Computed properties of Ga2AlNP2 (P3m1)

This crystal was derived from In2AlNP2 (P3m1; itself made from InP by substitution) by replacing In by Ga.

VASP relaxed the cell in PBEsol, with PBE PAW potentials (N, Al, P, Ga_d), a 520 eV cutoff, Gaussian smearing of 0.1 eV. A copy was also relaxed with the machine-learned potential MACE-MPA-0.

Computing times, on virtual CPUs of a shared server
Method | k-points | One run
PBEsol (VASP) | 11×11×4 | 82 s on 1 CPU
r2SCAN+rVV10 (VASP) | 11×11×4 | 4.3 min on 2 CPUs
MACE-MPA-0 | n/a | under 1 s on 1 CPU
One run is the wall time to compute the 6-atom cell from scratch, at fixed geometry with those k-points, plus any analysis of its bands, orbitals and charges, which differs between methods.

The formation energy's elemental references include orthorhombic P.

The crystal is trigonal (P3m1). Its primitive cell in fractional coordinates:
a, b, c = 3.639, 3.639, 9.01 Å; α, β, γ = 90°, 90°, 120°
N 0 0 0.7525
Al 0.3333 0.6667 0.3317
P 0.6667 0.3333 0.433
P 0.3333 0.6667 0.0707
Ga 0 0 0.9689
Ga 0.6667 0.3333 0.6933

Al has 4 P at 2.29 to 2.35 Å.

Property | Method and value
Formation energy (eV/atom) | PBEsol gives −0.302, MACE-MPA-0 gives −0.331
Volume per atom (Å³) | PBEsol gives 17.22, MACE-MPA-0 gives 17.81
Bulk modulus (GPa) | PBEsol gives 98, MACE-MPA-0 gives 89
Shear modulus (GPa) | PBEsol gives 47, MACE-MPA-0 gives 40
Highest TO phonon at Γ (cm⁻¹) | PBEsol gives 580, MACE-MPA-0 gives 519

It has no band gap in PBEsol.

At 0 K, PBEsol finds no imaginary vibration at the zone centre.